Relaxed structures from a DFT study of Zr on In's site in InP (F-43m)

They can include metastable forms, forms that only their symmetry keeps from distorting, and reference structures, such as a clean host or a free molecule. Many lattices were held, and may come from another functional.

A supercell with the defect (31 In, 32 P and 1 Zr atoms, charge +1), relaxed in r2SCAN:
64
Lattice="0 11.8937 0 -11.8937 0 0 0 0 11.8937" pbc="T T T"
In -2.988 2.987 0.018
In -5.947 5.944 0.001
In 0 5.945 0.001
In -8.905 8.903 0.018
In -5.947 11.891 0.001
Zr 0 11.891 0
P -10.427 1.465 1.467
P -4.464 1.484 1.486
P -7.435 4.456 1.49
P -1.486 4.463 1.486
P -10.408 7.428 1.487
P -4.459 7.432 1.49
P -7.429 10.406 1.487
P -1.467 10.425 1.467
In -2.989 0.016 2.989
In -5.945 2.973 2.977
In -0.017 2.987 2.989
In -8.917 5.946 2.977
In -2.976 5.944 2.977
In -11.876 8.903 2.989
In -5.948 8.915 2.977
In -8.905 11.875 2.989
P -7.434 1.487 4.46
P -1.486 1.484 4.465
P -10.404 4.456 4.46
P -4.461 4.459 4.462
P -7.433 7.43 4.462
P -1.489 7.432 4.46
P -10.408 10.406 4.465
P -4.459 10.402 4.459
In -8.917 2.973 5.949
In -2.976 2.973 5.946
In -5.947 5.944 5.948
In 0 5.944 5.947
In -8.918 8.915 5.946
In -2.976 8.915 5.949
In -5.947 11.89 5.948
In 0 11.891 5.947
P -10.408 1.484 7.43
P -4.459 1.487 7.435
P -7.433 4.459 7.434
P -1.49 4.457 7.435
P -10.405 7.432 7.435
P -4.461 7.431 7.433
P -7.435 10.402 7.435
P -1.486 10.406 7.43
In -8.905 0.016 8.906
In -11.876 2.987 8.906
In -5.948 2.973 8.918
In -8.918 5.943 8.918
In -2.976 5.946 8.918
In -5.946 8.915 8.918
In -0.018 8.903 8.905
In -2.989 11.875 8.906
P -7.43 1.484 10.409
P -1.467 1.465 10.427
P -10.408 4.463 10.409
P -4.459 4.457 10.404
P -7.434 7.432 10.405
P -1.486 7.427 10.408
P -10.427 10.424 10.427
P -4.465 10.406 10.408
In -8.905 2.987 11.877
In -2.989 8.903 11.876

A supercell with the defect (107 In, 108 P and 1 Zr atoms, charge +1), relaxed in r2SCAN:
216
Lattice="0 17.8406 0 -17.8406 0 0 0 0 17.8406" pbc="T T T"
In -11.881 0 0
In -5.96 0 0
In -8.92 2.977 0
In -2.991 2.99 0.02
In -5.948 5.948 0.004
In 0 5.959 0
In -14.864 8.92 0
In -8.92 8.921 -0.001
In -2.977 8.92 0.001
In -11.893 11.893 0.004
In 0 11.88 0
In -14.85 14.849 0.02
In -8.921 14.864 0.001
P -16.373 1.467 1.469
P -10.404 1.487 1.487
P -4.468 1.485 1.486
P -13.382 4.459 1.49
P -7.434 4.461 1.487
P -1.486 4.468 1.486
P -16.353 7.437 1.487
P -10.408 7.433 1.485
P -4.461 7.434 1.488
P -13.38 10.406 1.487
P -7.432 10.409 1.486
P -1.488 10.403 1.488
P -16.355 13.373 1.486
P -10.406 13.379 1.488
P -4.457 13.383 1.489
P -13.373 16.355 1.486
P -7.437 16.353 1.488
P -1.461 16.38 1.461
In -8.921 -0.001 2.977
In -2.989 0.019 2.989
In -11.889 2.972 2.972
In -5.954 2.979 2.979
In -0.02 2.99 2.991
In -8.922 5.949 2.975
In -14.868 5.952 2.972
In -2.98 5.953 2.98
In -11.892 8.919 2.975
In -5.949 8.921 2.975
In -0.001 8.92 2.977
In -14.862 11.887 2.979
In -8.919 11.891 2.975
In -2.973 11.889 2.973
In -17.822 14.852 2.989
In -11.888 14.861 2.98
In -5.952 14.868 2.973
In -14.85 17.821 2.991
P -13.382 1.49 4.459
P -7.435 1.487 4.461
P -1.486 1.485 4.468
P -16.351 4.458 4.459
P -10.408 4.46 4.46
P -4.462 4.461 4.462
P -13.381 7.433 4.46
P -7.435 7.434 4.461
P -1.488 7.434 4.461
P -16.354 10.406 4.461
P -10.406 10.406 4.461
P -4.46 10.408 4.46
P -13.38 13.379 4.462
P -7.433 13.381 4.46
P -1.489 13.383 4.458
P -16.355 16.355 4.468
P -10.406 16.353 4.461
P -4.457 16.351 4.457
In -5.947 0.004 5.947
In -8.921 2.975 5.949
In -11.893 5.948 5.947
In -5.949 5.95 5.949
In -0.004 5.948 5.948
In -14.865 8.919 5.949
In -8.921 8.92 5.949
In -2.975 8.921 5.949
In -17.836 11.894 5.947
In -11.891 11.891 5.949
In -5.948 11.893 5.948
In -8.919 14.866 5.949
In -11.893 17.837 5.948
In 0 0 5.96
In -14.868 2.973 5.952
In -2.979 2.979 5.954
In -14.862 14.861 5.954
In -2.973 14.868 5.952
P -16.353 1.487 7.437
P -10.409 1.487 7.432
P -4.461 1.487 7.435
P -13.381 4.46 7.433
P -7.434 4.461 7.434
P -1.487 4.461 7.434
P -16.354 7.432 7.432
P -10.407 7.433 7.433
P -4.461 7.434 7.435
P -13.38 10.406 7.434
P -7.434 10.407 7.434
P -1.486 10.409 7.432
P -16.354 13.38 7.435
P -10.406 13.38 7.434
P -4.46 13.381 7.433
P -13.38 16.353 7.434
P -7.432 16.355 7.432
P -1.488 16.353 7.437
In -14.864 0 8.92
In -8.92 0.001 8.92
In -2.977 -0.001 8.921
In -11.892 2.976 8.92
In -5.949 2.975 8.921
In 0 2.977 8.92
In -14.865 5.949 8.92
In -8.92 5.949 8.92
In -2.975 5.949 8.922
In -11.892 8.92 8.92
In -5.949 8.92 8.92
In 0.001 8.921 8.92
In -14.865 11.892 8.921
In -8.921 11.892 8.92
In -2.975 11.891 8.919
In -11.892 14.866 8.922
In -5.949 14.866 8.919
In -0.001 14.864 8.921
P -13.38 1.488 10.406
P -7.432 1.487 10.409
P -1.487 1.487 10.404
P -16.353 4.461 10.406
P -10.406 4.461 10.406
P -4.46 4.46 10.408
P -13.38 7.434 10.406
P -7.434 7.433 10.407
P -1.485 7.433 10.408
P -16.354 10.409 10.409
P -10.407 10.407 10.407
P -4.461 10.406 10.406
P -13.381 13.381 10.408
P -7.435 13.38 10.406
P -1.488 13.379 10.407
P -16.353 16.353 10.404
P -10.408 16.356 10.408
P -4.461 16.353 10.407
In -11.892 0.004 11.892
In 0 0 11.881
In -14.862 2.979 11.888
In -8.92 2.976 11.892
In -2.973 2.972 11.889
In -17.836 5.948 11.892
In -11.891 5.95 11.891
In -5.947 5.948 11.893
In -14.865 8.921 11.892
In -8.92 8.92 11.892
In -2.975 8.919 11.892
In -11.893 11.893 11.893
In -5.95 11.891 11.891
In -0.004 11.893 11.893
In -14.868 14.868 11.889
In -8.922 14.866 11.892
In -2.98 14.861 11.888
In -5.948 17.837 11.893
P -16.355 1.486 13.373
P -10.406 1.488 13.38
P -4.459 1.49 13.382
P -13.379 4.462 13.379
P -7.433 4.46 13.381
P -1.49 4.459 13.382
P -16.353 7.435 13.38
P -10.406 7.434 13.38
P -4.46 7.433 13.381
P -13.381 10.408 13.381
P -7.434 10.406 13.38
P -1.487 10.406 13.38
P -16.351 13.382 13.382
P -10.408 13.381 13.38
P -4.462 13.379 13.38
P -13.382 16.351 13.382
P -7.435 16.353 13.38
P -1.486 16.355 13.373
In -14.85 0.018 14.85
In -17.822 2.991 14.85
In -8.92 0 14.864
In -11.888 2.979 14.861
In -5.952 2.973 14.868
In -8.92 5.949 14.865
In -14.862 5.953 14.861
In -2.972 5.952 14.868
In -11.892 8.921 14.865
In -5.949 8.919 14.865
In 0 8.92 14.864
In -14.868 11.888 14.868
In -8.921 11.892 14.865
In -2.979 11.887 14.862
In -0.02 14.849 14.85
In -11.889 14.868 14.868
In -5.954 14.861 14.862
In -2.991 17.821 14.85
P -13.373 1.486 16.355
P -7.437 1.487 16.353
P -1.469 1.467 16.374
P -16.355 4.467 16.355
P -10.406 4.461 16.353
P -4.459 4.458 16.351
P -13.38 7.435 16.353
P -7.432 7.432 16.354
P -1.487 7.437 16.353
P -16.353 10.404 16.353
P -10.409 10.409 16.354
P -4.461 10.406 16.354
P -13.382 13.382 16.351
P -7.435 13.38 16.354
P -1.486 13.373 16.355
P -16.373 16.371 16.374
P -10.404 16.353 16.353
P -4.468 16.355 16.355
Zr -17.835 0.005 17.836
In -14.85 2.991 17.822
In -11.892 5.948 17.836
In -5.947 11.894 17.836
In -2.989 14.852 17.822

A supercell with the defect (31 In, 32 P and 1 Zr atoms, charge +1), relaxed in HSE06 with r2SCAN's correction to the forces for the k-mesh:
64
Lattice="0 11.8446 0 -11.8446 0 0 0 0 11.8446" pbc="T T T"
In -5.924 -0.001 0.001
In -2.977 2.976 0.02
In -5.923 5.921 0
In -0.001 5.922 0.001
In -8.869 8.867 0.02
Zr -0.001 11.843 0.001
P -10.379 1.466 1.463
P -4.446 1.481 1.479
P -7.403 4.441 1.482
P -1.479 4.448 1.479
P -10.364 7.4 1.479
P -4.44 7.405 1.481
P -7.398 10.366 1.479
P -1.465 10.38 1.465
In -2.978 0.019 2.978
In -5.922 2.964 2.965
In -0.02 2.976 2.977
In -8.881 5.922 2.964
In -2.965 5.922 2.965
In -11.827 8.868 2.979
In -5.924 8.88 2.965
In -8.869 11.826 2.978
P -7.403 1.484 4.44
P -1.479 1.481 4.445
P -10.36 4.441 4.439
P -4.441 4.444 4.442
P -7.401 7.403 4.442
P -1.482 7.405 4.44
P -10.364 10.366 4.446
P -4.439 10.363 4.439
In -0.001 -0.001 5.924
In -8.881 2.963 5.924
In -2.964 2.963 5.922
In -5.923 5.921 5.924
In 0 5.921 5.923
In -8.882 8.88 5.923
In -2.965 8.88 5.924
In -5.923 11.843 5.923
P -10.364 1.481 7.397
P -4.44 1.484 7.403
P -7.402 4.443 7.402
P -1.481 4.441 7.403
P -10.361 7.405 7.403
P -4.442 7.403 7.401
P -7.403 10.363 7.403
P -1.48 10.366 7.398
In -8.868 0.018 8.868
In -11.826 2.976 8.869
In -5.924 2.963 8.881
In -8.882 5.921 8.881
In -2.964 5.922 8.881
In -5.923 8.88 8.881
In -0.02 8.867 8.869
In -2.978 11.826 8.869
P -7.398 1.481 10.364
P -1.463 1.466 10.379
P -10.364 4.448 10.364
P -4.439 4.441 10.36
P -7.403 7.405 10.361
P -1.48 7.4 10.364
P -10.379 10.382 10.379
P -4.446 10.367 10.364
In -8.869 2.977 11.826
In -2.979 8.868 11.826

A supercell with the defect (31 In, 32 P and 1 Zr atoms, charge +1), relaxed in PBEsol with r2SCAN's correction to the forces for the k-mesh:
64
Lattice="0 11.8636 0 -11.8636 0 0 0 0 11.8636" pbc="T T T"
In -5.932 0 0
In -2.979 2.978 0.018
In -5.932 5.932 0
In 0 5.931 0
In -8.886 8.884 0.018
P -10.404 1.46 1.46
P -4.452 1.482 1.481
P -7.414 4.449 1.484
P -1.48 4.455 1.48
P -10.382 7.413 1.481
P -4.446 7.418 1.486
P -7.409 10.384 1.48
P -1.453 10.411 1.453
In -2.979 0.015 2.978
In -5.931 2.967 2.969
In -0.018 2.978 2.979
In -8.898 5.932 2.968
In -2.97 5.928 2.97
In -11.85 8.886 2.979
In -5.937 8.893 2.97
In -8.886 11.847 2.98
P -7.415 1.487 4.447
P -10.376 4.448 4.446
P -4.449 4.449 4.45
P -7.415 7.414 4.45
P -1.486 7.418 4.446
P -4.446 10.378 4.445
P -1.481 1.482 4.451
P -10.381 10.383 4.451
In -5.932 0 5.931
In 0 0 5.932
In -8.897 2.967 5.935
In -2.967 2.966 5.931
In -5.933 5.93 5.933
In 0 5.932 5.932
In -8.898 8.896 5.931
In -2.97 8.893 5.936
P -10.381 1.482 7.411
P -4.446 1.487 7.415
P -1.484 4.449 7.415
P -7.414 4.45 7.414
P -10.377 7.418 7.415
P -4.45 7.414 7.415
P -7.415 10.38 7.414
P -1.481 10.384 7.409
In -8.887 0.013 8.886
In -11.85 2.978 8.886
In -5.935 2.967 8.897
In -8.897 5.93 8.897
In -2.968 5.932 8.898
In -5.932 8.896 8.897
In -0.019 8.884 8.885
In -2.98 11.847 8.886
P -7.411 1.482 10.381
P -1.46 1.46 10.404
P -4.446 4.448 10.377
P -10.381 4.453 10.381
P -7.415 7.418 10.377
P -1.481 7.413 10.382
P -10.404 10.403 10.404
P -4.451 10.384 10.381
In -2.98 8.885 11.849
Zr -11.861 0.003 11.861
In -8.886 2.977 11.85
